Relaxed structures from a DFT study of B on Be's site in BeO (P63mc)

They can include metastable forms and reference structures, such as a clean host or a free molecule. Learned potentials proposed many of the starting structures, and made any amorphous part.

A periodic cell (BBe111O112, atomic moments summing to 0.6 μB), relaxed in r2SCAN:
224
Lattice="-1.3454 11.6517 -4.3705 -9.4179 6.991 4.3705 9.4179 -2.3303 8.741" pbc="T T T"
O -1.345 8.535 -2.715
O -2.711 10.845 -2.678
O 0.022 10.842 -2.677
O -4.025 13.206 -2.716
Be -1.345 10.079 -2.158
Be -2.727 12.393 -2.157
O 0.001 3.258 -0.58
O -1.358 5.475 -0.535
O -2.698 7.776 -0.528
O 0.003 7.781 -0.53
O -4.043 10.097 -0.52
O -1.344 10.097 -0.517
O 1.355 10.098 -0.52
O -5.379 12.433 -0.535
O -2.689 12.431 -0.536
O -6.726 14.766 -0.533
Be -1.314 3.895 -0.027
Be -2.694 6.222 0.002
Be 0.002 6.223 -0.006
Be -4.042 8.546 0.009
Be -1.347 8.542 0.007
Be 1.353 8.545 0.006
Be -5.386 10.879 0.005
Be -2.693 10.871 0.009
Be 0.005 10.87 0.009
Be -6.727 13.21 0
Be -4.039 13.212 0.004
Be -8.074 15.539 0.002
Be -9.48 17.836 0.043
B 0.001 0.918 0.204
O 0.002 1.502 1.575
O -1.346 3.888 1.644
O 1.347 3.888 1.644
O -8.061 10.893 1.638
O -6.718 13.213 1.649
O -1.343 13.209 1.643
O -4.035 3.89 1.652
O -5.389 6.22 1.659
O -2.694 6.22 1.656
O 0 6.215 1.65
O 2.696 6.221 1.655
O -4.044 8.546 1.66
O -1.346 8.544 1.656
O 1.35 8.546 1.656
O 4.047 8.55 1.66
O -6.737 8.552 1.658
O -5.38 10.881 1.654
O -2.691 10.876 1.654
O 0.004 10.875 1.655
O 2.7 10.878 1.657
O -9.417 13.208 1.653
O -4.033 13.211 1.651
O -8.065 15.53 1.654
O -5.375 15.538 1.652
Be 0 3.128 2.124
Be 1.384 0.74 2.213
Be -2.687 3.119 2.183
Be 2.686 3.117 2.182
Be -4.04 5.445 2.188
Be -1.346 5.44 2.179
Be 1.347 5.442 2.178
Be 4.039 5.444 2.187
Be -5.393 7.773 2.19
Be -2.695 7.77 2.189
Be 0.003 7.768 2.185
Be 2.699 7.773 2.19
Be -6.733 10.114 2.185
Be -4.039 10.101 2.19
Be -1.344 10.098 2.189
Be 1.353 10.099 2.189
Be 4.049 10.104 2.188
Be -8.067 12.437 2.189
Be -5.379 12.434 2.188
Be -2.689 12.431 2.184
Be 0.003 12.43 2.185
Be -9.413 14.756 2.19
Be -6.719 14.76 2.189
Be -4.029 14.764 2.184
Be -8.051 17.072 2.203
O 1.346 0.778 3.834
O 4.036 0.779 3.836
O -2.691 3.111 3.834
O 0.001 3.096 3.798
O 2.691 3.108 3.832
O 5.377 3.106 3.837
O -6.747 5.45 3.848
O -4.046 5.446 3.839
O -1.346 5.439 3.833
O 1.346 5.439 3.831
O 4.039 5.442 3.838
O -8.128 7.821 3.84
O -5.408 7.778 3.842
O -2.696 7.769 3.839
O 0.004 7.769 3.835
O 2.704 7.773 3.84
O 5.405 7.781 3.848
O -6.726 10.114 3.835
O -4.038 10.101 3.84
O -1.343 10.098 3.837
O 1.356 10.1 3.838
O 4.065 10.11 3.84
O -5.374 12.439 3.839
O -2.689 12.431 3.833
O 0.004 12.429 3.833
O -8.054 12.47 3.835
O -6.714 14.773 3.841
O -4.03 14.767 3.836
Be -8.103 10.889 4.343
Be 4.044 -0.774 4.377
Be 0.001 1.559 4.368
Be 2.696 1.558 4.374
Be 5.384 1.555 4.371
Be -4.037 3.892 4.371
Be -1.341 3.883 4.356
Be 1.343 3.883 4.356
Be 4.035 3.887 4.369
Be -5.398 6.221 4.376
Be -2.694 6.215 4.37
Be 0.001 6.215 4.366
Be 2.693 6.217 4.369
Be 5.385 6.219 4.372
Be -4.043 8.548 4.371
Be -1.345 8.545 4.37
Be 1.352 8.546 4.37
Be 6.793 8.516 4.413
Be -6.735 8.588 4.381
Be 4.055 8.552 4.376
Be -5.384 10.887 4.369
Be -2.69 10.876 4.369
Be 0.005 10.875 4.369
Be 2.701 10.881 4.371
Be -6.72 13.22 4.372
Be -4.03 13.213 4.373
Be -1.343 13.205 4.363
Be -5.373 15.544 4.377
O 6.739 -0.77 6.026
O 2.692 1.556 6.021
O 5.379 1.558 6.021
O -1.339 3.885 6.01
O 1.342 3.884 6.01
O 4.032 3.884 6.02
O 6.72 3.888 6.021
O -5.376 6.214 6.028
O -2.687 6.217 6.021
O 0.001 6.216 6.017
O 2.688 6.215 6.02
O 5.374 6.206 6.025
O -6.735 8.543 6.025
O -4.04 8.547 6.021
O -1.346 8.547 6.019
O 1.346 8.547 6.019
O 4.036 8.545 6.027
O -5.383 10.88 6.022
O -2.693 10.875 6.019
O 0.003 10.874 6.018
O 2.696 10.882 6.021
O -4.032 13.214 6.026
O -1.343 13.197 6.009
O 1.344 13.213 6.025
O -2.681 15.552 6.025
Be -1.342 5.439 6.55
Be 1.344 5.438 6.55
Be -1.344 14.744 6.542
Be 4.039 0.78 6.559
Be 6.733 0.792 6.555
Be 0.002 3.11 6.553
Be 2.687 3.11 6.554
Be 5.379 3.11 6.558
Be 8.069 3.113 6.56
Be -4.029 5.439 6.556
Be 4.03 5.434 6.557
Be 6.722 5.435 6.561
Be 5.364 7.75 6.573
Be -5.377 7.767 6.557
Be -2.69 7.771 6.553
Be 0 7.771 6.552
Be 2.688 7.769 6.555
Be -4.039 10.101 6.556
Be -1.345 10.1 6.554
Be 1.349 10.101 6.554
Be 4.034 10.1 6.556
Be -2.691 12.427 6.554
Be 0.003 12.426 6.555
Be 2.692 12.437 6.558
Be -4.022 14.77 6.566
O 8.13 -1.499 8.21
O 4.039 0.783 8.21
O 6.725 0.793 8.204
O 0.002 3.113 8.206
O 2.689 3.112 8.207
O 5.374 3.117 8.209
O -4.03 5.444 8.208
O -1.343 5.445 8.202
O 1.345 5.444 8.202
O 4.032 5.441 8.21
O -2.691 7.769 8.203
O 0.001 7.777 8.199
O 2.692 7.769 8.205
O -1.345 10.1 8.203
O 1.349 10.101 8.203
O -2.698 12.415 8.207
O 0.007 12.416 8.207
O -1.344 14.683 8.177
Be 2.692 1.559 8.743
Be 5.385 1.566 8.741
Be -1.342 3.893 8.738
Be 1.346 3.891 8.738
Be 4.031 3.89 8.746
Be -2.687 6.221 8.74
Be 0.001 6.23 8.732
Be 2.689 6.219 8.741
Be -1.346 8.55 8.741
Be 1.348 8.55 8.742
Be -2.693 10.868 8.742
Be 0.004 10.869 8.743
Be -1.345 13.165 8.739
Be 6.736 -0.733 8.752
O 1.339 3.898 10.395
O 0.001 6.237 10.377
O -1.356 8.56 10.378
Be 2.681 3.118 10.936
Be -1.32 5.467 10.895
Be 1.322 5.466 10.894
Be 0.001 7.802 10.965

A periodic cell (BBe51O52, charge +1), relaxed in HSE06:
104
Lattice="6.7271 6.991 0 -2.6908 9.3213 0 4.0363 2.3303 8.741" pbc="T T T"
B -0.003 1.556 0.006
Be 1.374 3.885 0.017
Be -0.001 6.209 0.004
Be 2.693 6.217 0.003
Be 5.402 6.191 0.015
Be -1.36 8.52 0.016
Be 1.342 8.547 0.006
Be 4.021 8.569 0.018
Be 0.008 10.904 0.015
Be 2.675 10.879 0.001
Be 5.35 10.867 0.017
Be 4.038 13.19 0.001
O 6.726 8.545 1.516
O 1.345 3.885 1.649
O 4.036 3.886 1.646
O 2.688 6.214 1.649
O 5.384 6.213 1.646
O -1.347 8.544 1.648
O 4.037 8.546 1.65
O -0.001 10.876 1.647
O 2.689 10.874 1.649
O 5.378 10.875 1.65
O 4.036 13.205 1.649
O -0.002 6.216 1.651
O 1.346 8.544 1.653
Be 2.696 3.11 2.187
Be 1.344 5.446 2.19
Be 4.03 5.435 2.183
Be 5.353 7.75 2.176
Be 0.005 7.764 2.191
Be 2.684 7.764 2.19
Be -1.317 10.081 2.175
Be 1.351 10.095 2.19
Be 4.027 10.101 2.195
Be 6.725 10.132 2.174
Be 2.691 12.428 2.184
Be 5.379 12.437 2.191
Be 4.036 14.751 2.195
O 2.689 3.109 3.83
O 1.344 5.436 3.839
O 4.037 5.441 3.83
O 0 7.769 3.838
O 2.691 7.765 3.837
O 5.39 7.772 3.812
O 8.064 7.774 3.811
O 1.341 10.099 3.84
O 4.034 10.098 3.839
O 6.727 10.089 3.81
O 2.692 12.427 3.833
O 5.38 12.425 3.838
O 4.035 14.757 3.841
Be 4.038 3.885 4.343
Be 1.345 3.884 4.364
Be 2.69 6.213 4.369
Be 5.381 6.215 4.363
Be 1.346 8.544 4.373
Be 4.034 8.545 4.369
Be 6.726 8.545 4.367
Be -0.002 10.878 4.362
Be 2.688 10.875 4.369
Be 5.38 10.873 4.37
Be 4.035 13.202 4.368
Be 6.723 13.206 4.372
Be 5.382 15.536 4.365
O 4.036 3.885 5.997
O 2.695 6.207 6.032
O 5.375 6.209 6.027
O 1.347 8.544 6.026
O 4.037 8.547 6.021
O 6.724 8.541 6.015
O 9.419 8.555 6.026
O 2.688 10.885 6.032
O 5.384 10.873 6.022
O 8.079 10.87 6.028
O 4.024 13.203 6.032
O 6.724 13.205 6.024
O 5.379 15.542 6.017
Be 2.705 3.116 6.513
Be 4.035 5.421 6.513
Be 2.675 12.437 6.517
Be 2.694 7.766 6.553
Be 5.378 7.767 6.551
Be 8.072 7.772 6.551
Be 1.345 10.094 6.552
Be 4.037 10.1 6.553
Be 6.727 10.094 6.551
Be 5.378 12.427 6.552
Be 8.066 12.429 6.552
Be 4.04 14.762 6.551
Be 6.725 14.76 6.553
O 4.038 5.302 8.243
O 6.729 5.444 8.208
O 2.702 7.74 8.209
O 5.377 7.751 8.207
O 8.088 7.791 8.206
O 4.025 10.109 8.21
O 6.742 10.102 8.206
O 9.536 10.167 8.244
O 5.352 12.43 8.208
O 8.064 12.426 8.21
O 2.57 12.498 8.247
O 6.726 14.758 8.207
O 8.076 17.083 8.21
Be 5.392 15.546 8.74

A periodic cell (BBe51O52, net moment 1 μB), relaxed in HSE06:
104
Lattice="6.7271 6.991 0 -2.6908 9.3213 0 4.0363 2.3303 8.741" pbc="T T T"
Be 2.707 6.226 0.004
Be 5.448 6.186 0.045
Be -1.408 8.512 0.044
Be 1.337 8.548 0.006
Be 4.042 8.583 0.011
Be -0.008 10.912 0.01
Be 2.683 10.873 -0.001
Be 1.345 13.213 0.001
B 0 0.913 0.205
O 1.346 3.877 1.645
O 6.728 8.485 1.573
O 5.38 10.867 1.646
O 4.03 3.871 1.655
O 0.003 6.202 1.653
O 2.691 6.211 1.657
O 5.363 6.18 1.693
O -1.325 8.509 1.693
O 1.351 8.538 1.658
O 4.047 8.536 1.654
O -0.009 10.863 1.654
O 2.689 10.866 1.654
O 4.033 13.193 1.657
Be 6.727 10.109 2.13
Be 2.683 3.103 2.183
Be 1.345 5.428 2.18
Be 4.019 5.418 2.2
Be 0.017 7.743 2.199
Be 5.348 7.726 2.215
Be 2.693 7.76 2.189
Be -1.311 10.054 2.214
Be 1.35 10.09 2.188
Be 4.041 10.097 2.186
Be 2.688 12.42 2.188
Be 5.383 12.418 2.183
Be 4.037 14.736 2.212
O 2.691 3.102 3.834
O 1.342 5.429 3.833
O 4.031 5.433 3.842
O 0.006 7.756 3.846
O 2.695 7.766 3.835
O 5.386 7.767 3.836
O 8.074 7.762 3.838
O 1.345 10.095 3.839
O 4.034 10.095 3.838
O 6.728 10.08 3.805
O 2.69 12.425 3.839
O 5.382 12.419 3.839
O 4.04 14.749 3.852
Be 1.343 3.878 4.359
Be 4.035 3.888 4.37
Be 2.687 6.211 4.375
Be 5.38 6.207 4.381
Be 1.348 8.536 4.372
Be 4.033 8.545 4.378
Be 6.729 8.544 4.375
Be 0.004 10.876 4.375
Be 2.69 10.874 4.374
Be 5.383 10.865 4.365
Be 4.037 13.197 4.377
Be 6.727 13.195 4.376
Be 5.386 15.525 4.382
O 4.036 3.9 6.01
O 2.677 6.224 6.01
O 5.394 6.23 6.011
O 1.342 8.539 6.011
O 4.036 8.551 6.023
O 6.737 8.554 6.019
O 9.425 8.557 6.025
O 2.686 10.886 6.028
O 5.386 10.873 6.023
O 8.079 10.875 6.019
O 4.028 13.205 6.031
O 6.719 13.201 6.025
O 5.386 15.542 6.027
Be 2.713 3.132 6.527
Be 1.346 10.082 6.546
Be 2.667 12.452 6.531
Be 4.037 5.467 6.593
Be 2.69 7.767 6.56
Be 5.387 7.777 6.562
Be 8.082 7.777 6.568
Be 4.032 10.104 6.566
Be 6.735 10.103 6.561
Be 5.375 12.427 6.559
Be 8.075 12.435 6.555
Be 4.032 14.77 6.56
Be 6.725 14.755 6.558
O 6.73 5.451 8.207
O 4.04 5.58 8.161
O 2.684 7.785 8.205
O 5.403 7.81 8.205
O 8.095 7.783 8.218
O 4.024 10.115 8.216
O 6.749 10.117 8.213
O 9.476 10.146 8.215
O 5.355 12.433 8.213
O 8.065 12.437 8.206
O 2.631 12.472 8.216
O 6.718 14.747 8.209
O 8.07 17.021 8.178
Be 5.355 6.227 8.715
Be 4.036 8.549 8.736
Be 9.449 13.207 8.716
Be 8.07 15.502 8.739

A periodic cell (BBe51O52, charge -1), relaxed in HSE06:
104
Lattice="6.7271 6.991 0 -2.6908 9.3213 0 4.0363 2.3303 8.741" pbc="T T T"
Be 5.668 6.267 0.118
Be -1.64 8.597 0.118
B -0.002 0.796 0.199
O 1.349 3.875 1.641
O 6.729 8.488 1.584
O 5.379 10.861 1.644
O 4.029 3.865 1.657
O 0.003 6.193 1.652
O 2.69 6.209 1.658
O 5.353 6.157 1.749
O -1.315 8.486 1.745
O 1.353 8.534 1.658
O 4.052 8.533 1.653
O -0.012 10.858 1.652
O 2.685 10.86 1.654
O 4.032 13.181 1.661
Be 6.729 10.087 2.111
Be 2.683 3.095 2.176
Be 1.345 5.424 2.171
Be 4.016 5.411 2.2
Be 0.02 7.734 2.196
Be 5.368 7.723 2.21
Be 2.699 7.758 2.178
Be -1.329 10.05 2.209
Be 1.342 10.085 2.183
Be 4.04 10.09 2.181
Be 2.685 12.416 2.186
Be 5.384 12.411 2.178
Be 4.037 14.729 2.237
O 2.688 3.099 3.83
O 1.341 5.426 3.828
O 4.025 5.43 3.849
O 2.7 7.762 3.829
O 5.387 7.768 3.843
O 8.074 7.761 3.845
O 1.343 10.091 3.837
O 4.034 10.092 3.836
O 6.726 10.077 3.803
O 2.689 12.421 3.838
O 5.382 12.414 3.836
O 0.011 7.747 3.85
O 4.041 14.741 3.87
Be 1.338 3.874 4.355
Be 4.031 3.887 4.371
Be 2.685 6.207 4.375
Be 5.379 6.207 4.383
Be 1.351 8.527 4.365
Be 4.036 8.543 4.382
Be 6.732 8.543 4.381
Be 0.002 10.875 4.381
Be 2.689 10.871 4.379
Be 5.384 10.86 4.366
Be 4.038 13.192 4.382
Be 6.727 13.19 4.375
Be 5.392 15.525 4.386
O 4.038 3.907 5.995
O 2.674 6.221 6.004
O 5.4 6.234 6.01
O 1.344 8.521 5.99
O 4.033 8.55 6.024
O 6.739 8.558 6.022
O 9.43 8.563 6.023
O 2.682 10.888 6.024
O 5.38 10.873 6.019
O 8.068 10.88 6.005
O 4.038 13.209 6.022
O 6.716 13.197 6.02
O 5.394 15.545 6.028
Be 2.71 3.149 6.543
Be 1.345 10.063 6.538
Be 2.67 12.466 6.547
Be 4.04 5.469 6.597
Be 2.691 7.762 6.562
Be 5.39 7.782 6.57
Be 8.096 7.788 6.597
Be 4.019 10.11 6.595
Be 6.731 10.106 6.564
Be 5.372 12.424 6.562
Be 8.072 12.434 6.555
Be 4.04 14.776 6.563
Be 6.726 14.752 6.557
O 4.047 5.621 8.148
O 8.064 16.909 8.129
O 6.742 5.472 8.204
O 2.686 7.771 8.203
O 5.412 7.822 8.206
O 8.095 7.789 8.219
O 4.027 10.111 8.215
O 6.748 10.127 8.209
O 9.452 10.248 8.169
O 5.352 12.432 8.209
O 8.055 12.454 8.201
O 2.654 12.571 8.172
O 6.708 14.727 8.206
Be 5.359 6.24 8.705
Be 4.033 8.57 8.725
Be 6.768 8.56 8.736
Be 5.349 10.87 8.737
Be 8.09 10.919 8.737
Be 6.706 13.196 8.736
Be 9.456 13.205 8.708
Be 4.012 13.252 8.736
Be 8.068 15.464 8.729
Be 5.39 15.572 8.734

A periodic cell (BBe51O52, charge +1), relaxed in DD-RSH-CAM:
104
Lattice="6.7271 6.991 0 -2.6908 9.3213 0 4.0363 2.3303 8.741" pbc="T T T"
B -0.003 1.556 0.006
Be 1.377 3.884 0.018
Be 0 6.207 0.005
Be 2.695 6.219 0.003
Be 5.403 6.19 0.016
Be -1.362 8.518 0.017
Be 1.34 8.548 0.006
Be 4.02 8.571 0.019
Be 0.008 10.906 0.016
Be 2.675 10.88 0.002
Be 5.349 10.866 0.019
Be 4.038 13.189 0.002
O 6.725 8.545 1.509
O 1.345 3.885 1.649
O 4.036 3.885 1.647
O 2.688 6.214 1.649
O 5.383 6.213 1.646
O -1.347 8.543 1.648
O -0.001 10.876 1.647
O 2.689 10.874 1.65
O 4.036 13.205 1.65
O -0.002 6.216 1.651
O 1.345 8.544 1.653
O 4.036 8.546 1.65
O 5.378 10.875 1.651
Be 2.696 3.11 2.187
Be 1.344 5.447 2.189
Be 4.029 5.434 2.183
Be 5.351 7.748 2.174
Be 0.005 7.763 2.192
Be 2.684 7.764 2.189
Be -1.316 10.08 2.173
Be 1.352 10.095 2.19
Be 4.028 10.102 2.196
Be 6.725 10.134 2.172
Be 2.691 12.428 2.184
Be 5.379 12.437 2.191
Be 4.036 14.751 2.195
O 2.689 3.109 3.83
O 1.344 5.436 3.839
O 4.037 5.44 3.83
O 0.001 7.769 3.838
O 2.691 7.765 3.837
O 5.39 7.772 3.81
O 8.065 7.773 3.81
O 1.341 10.098 3.84
O 4.034 10.098 3.839
O 6.727 10.09 3.809
O 2.691 12.427 3.834
O 5.38 12.425 3.839
O 4.035 14.758 3.84
Be 4.038 3.885 4.342
Be 1.345 3.884 4.363
Be 2.691 6.213 4.367
Be 5.381 6.214 4.361
Be 1.346 8.544 4.373
Be 4.034 8.546 4.368
Be 6.726 8.546 4.365
Be -0.001 10.879 4.361
Be 2.688 10.875 4.367
Be 5.379 10.873 4.37
Be 4.035 13.203 4.367
Be 6.723 13.205 4.372
Be 5.382 15.535 4.365
O 4.036 3.885 5.997
O 2.696 6.206 6.032
O 5.374 6.208 6.026
O 1.347 8.544 6.026
O 4.037 8.546 6.022
O 6.724 8.541 6.014
O 9.419 8.556 6.026
O 2.687 10.886 6.032
O 5.384 10.873 6.023
O 8.08 10.87 6.028
O 4.023 13.203 6.032
O 6.725 13.204 6.025
O 5.379 15.542 6.017
Be 2.706 3.116 6.511
Be 4.035 5.42 6.511
Be 2.674 12.437 6.516
Be 2.694 7.766 6.553
Be 5.378 7.767 6.551
Be 8.072 7.772 6.55
Be 1.345 10.094 6.553
Be 4.036 10.1 6.554
Be 6.728 10.094 6.551
Be 5.378 12.427 6.552
Be 8.066 12.429 6.553
Be 4.04 14.762 6.551
Be 6.725 14.76 6.553
O 4.038 5.296 8.246
O 6.73 5.444 8.209
O 2.701 7.739 8.21
O 5.379 7.75 8.207
O 8.089 7.791 8.206
O 4.024 10.108 8.212
O 6.742 10.104 8.207
O 9.541 10.17 8.248
O 5.352 12.432 8.209
O 8.064 12.427 8.211
O 2.564 12.502 8.25
O 6.726 14.759 8.207
O 8.076 17.083 8.211
Be 5.392 15.546 8.74

A periodic cell (BBe51O52, net moment 1 μB), relaxed in DD-RSH-CAM:
104
Lattice="6.7271 6.991 0 -2.6908 9.3213 0 4.0363 2.3303 8.741" pbc="T T T"
Be 2.712 6.23 0.005
Be 5.448 6.177 0.05
Be -1.412 8.504 0.046
Be 1.337 8.545 0.001
Be 4.047 8.59 0.015
Be -0.012 10.914 0.013
B -0.001 0.891 0.217
O 1.349 3.879 1.643
O 0.002 6.201 1.649
O 6.73 8.475 1.569
O 5.38 10.868 1.644
O 4.03 3.87 1.654
O 2.692 6.21 1.659
O 5.358 6.174 1.698
O -1.319 8.502 1.694
O 1.349 8.538 1.653
O 4.046 8.537 1.658
O -0.008 10.862 1.656
O 2.687 10.866 1.652
O 4.032 13.192 1.657
Be 6.728 10.116 2.123
Be 2.684 3.103 2.184
Be 1.344 5.429 2.18
Be 4.017 5.414 2.204
Be 0.02 7.739 2.202
Be 5.344 7.722 2.213
Be 2.689 7.761 2.187
Be -1.304 10.047 2.214
Be 1.352 10.088 2.189
Be 4.041 10.1 2.185
Be 2.687 12.419 2.188
Be 5.383 12.418 2.183
Be 4.037 14.734 2.213
O 2.689 3.101 3.836
O 1.342 5.426 3.834
O 4.031 5.434 3.847
O 0.006 7.756 3.849
O 2.696 7.767 3.833
O 5.386 7.768 3.832
O 8.074 7.761 3.836
O 1.344 10.095 3.84
O 4.036 10.096 3.838
O 6.728 10.076 3.801
O 2.689 12.425 3.841
O 5.38 12.42 3.84
O 4.04 14.747 3.851
Be 1.342 3.876 4.359
Be 4.033 3.889 4.372
Be 2.684 6.212 4.374
Be 5.383 6.208 4.38
Be 1.349 8.536 4.372
Be 4.033 8.546 4.378
Be 6.73 8.543 4.377
Be 0.005 10.876 4.377
Be 2.69 10.874 4.373
Be 5.386 10.866 4.363
Be 4.035 13.196 4.378
Be 6.727 13.194 4.375
Be 5.386 15.523 4.383
O 4.036 3.905 6.013
O 2.673 6.226 6.004
O 5.397 6.233 6.007
O 1.344 8.538 6.011
O 4.036 8.553 6.022
O 6.737 8.554 6.022
O 9.425 8.557 6.029
O 2.687 10.885 6.03
O 5.384 10.873 6.021
O 8.08 10.875 6.023
O 4.026 13.204 6.035
O 6.718 13.2 6.025
O 5.387 15.54 6.028
Be 2.716 3.135 6.526
Be 1.346 10.079 6.545
Be 2.663 12.453 6.529
Be 4.036 5.482 6.594
Be 2.691 7.767 6.56
Be 5.387 7.778 6.564
Be 8.082 7.776 6.567
Be 4.033 10.103 6.568
Be 6.734 10.104 6.559
Be 5.375 12.426 6.56
Be 8.075 12.437 6.555
Be 4.031 14.772 6.558
Be 6.726 14.755 6.556
O 4.041 5.614 8.147
O 6.727 5.45 8.207
O 2.677 7.795 8.206
O 5.414 7.817 8.207
O 8.098 7.782 8.219
O 4.02 10.115 8.221
O 6.758 10.12 8.213
O 9.488 10.142 8.222
O 5.35 12.432 8.214
O 8.068 12.44 8.206
O 2.619 12.47 8.223
O 6.715 14.745 8.208
O 8.067 17.016 8.178
Be 5.349 6.234 8.708
Be 4.04 8.546 8.73
Be 6.718 13.202 8.738
Be 9.456 13.217 8.708
Be 5.378 15.54 8.74
Be 8.066 15.502 8.736

A periodic cell (BBe51O52, charge -1), relaxed in DD-RSH-CAM:
104
Lattice="6.7271 6.991 0 -2.6908 9.3213 0 4.0363 2.3303 8.741" pbc="T T T"
Be 5.671 6.26 0.123
Be -1.645 8.591 0.124
B -0.002 0.792 0.201
O 1.348 3.875 1.64
O 6.729 8.483 1.581
O 5.38 10.861 1.643
O 4.029 3.864 1.658
O 0.003 6.194 1.651
O 2.691 6.209 1.659
O -1.315 8.484 1.748
O 1.353 8.534 1.658
O 4.052 8.534 1.654
O -0.013 10.858 1.654
O 2.685 10.86 1.654
O 4.032 13.181 1.662
O 5.352 6.156 1.752
Be 6.729 10.088 2.11
Be 2.682 3.096 2.177
Be 1.345 5.425 2.17
Be 4.017 5.411 2.201
Be 0.018 7.735 2.196
Be 5.367 7.721 2.21
Be 2.698 7.758 2.178
Be -1.328 10.048 2.211
Be 1.343 10.085 2.183
Be 4.041 10.091 2.18
Be 2.685 12.415 2.187
Be 5.385 12.411 2.178
Be 4.037 14.728 2.241
O 2.687 3.099 3.832
O 1.341 5.426 3.829
O 2.699 7.763 3.828
O 5.387 7.768 3.842
O 8.074 7.761 3.845
O 1.343 10.091 3.838
O 4.035 10.093 3.836
O 6.726 10.077 3.806
O 2.689 12.421 3.84
O 5.382 12.415 3.837
O 4.024 5.43 3.851
O 0.012 7.747 3.851
O 4.041 14.741 3.871
Be 1.339 3.875 4.356
Be 4.031 3.888 4.374
Be 2.685 6.208 4.374
Be 5.38 6.208 4.384
Be 1.35 8.527 4.366
Be 4.036 8.543 4.381
Be 6.732 8.543 4.38
Be 0.002 10.875 4.383
Be 2.689 10.872 4.38
Be 5.384 10.861 4.366
Be 4.037 13.192 4.383
Be 6.728 13.191 4.374
Be 5.392 15.525 4.386
O 4.038 3.908 5.998
O 2.672 6.224 6.002
O 5.402 6.235 6.007
O 1.343 8.523 5.991
O 4.033 8.549 6.022
O 6.739 8.559 6.021
O 9.43 8.562 6.025
O 2.682 10.886 6.026
O 5.382 10.874 6.019
O 8.071 10.881 6.007
O 4.036 13.208 6.023
O 6.716 13.197 6.02
O 5.394 15.543 6.027
Be 2.711 3.151 6.546
Be 1.345 10.061 6.541
Be 4.04 5.477 6.594
Be 2.691 7.764 6.559
Be 5.391 7.783 6.569
Be 8.094 7.787 6.595
Be 4.022 10.109 6.593
Be 6.733 10.106 6.564
Be 5.371 12.424 6.561
Be 8.071 12.435 6.553
Be 2.669 12.467 6.551
Be 4.039 14.776 6.562
Be 6.724 14.751 6.556
O 4.046 5.644 8.137
O 8.063 16.908 8.132
O 6.738 5.467 8.203
O 2.683 7.776 8.202
O 5.413 7.823 8.204
O 8.085 7.779 8.215
O 4.038 10.104 8.211
O 6.753 10.126 8.208
O 9.458 10.247 8.174
O 5.353 12.432 8.209
O 8.057 12.454 8.2
O 2.648 12.569 8.177
O 6.708 14.726 8.205
Be 5.357 6.244 8.7
Be 4.035 8.57 8.722
Be 6.767 8.559 8.734
Be 5.352 10.869 8.735
Be 8.094 10.921 8.736
Be 4.009 13.249 8.735
Be 6.708 13.196 8.734
Be 9.458 13.213 8.703
Be 8.067 15.465 8.726
Be 5.386 15.566 8.732
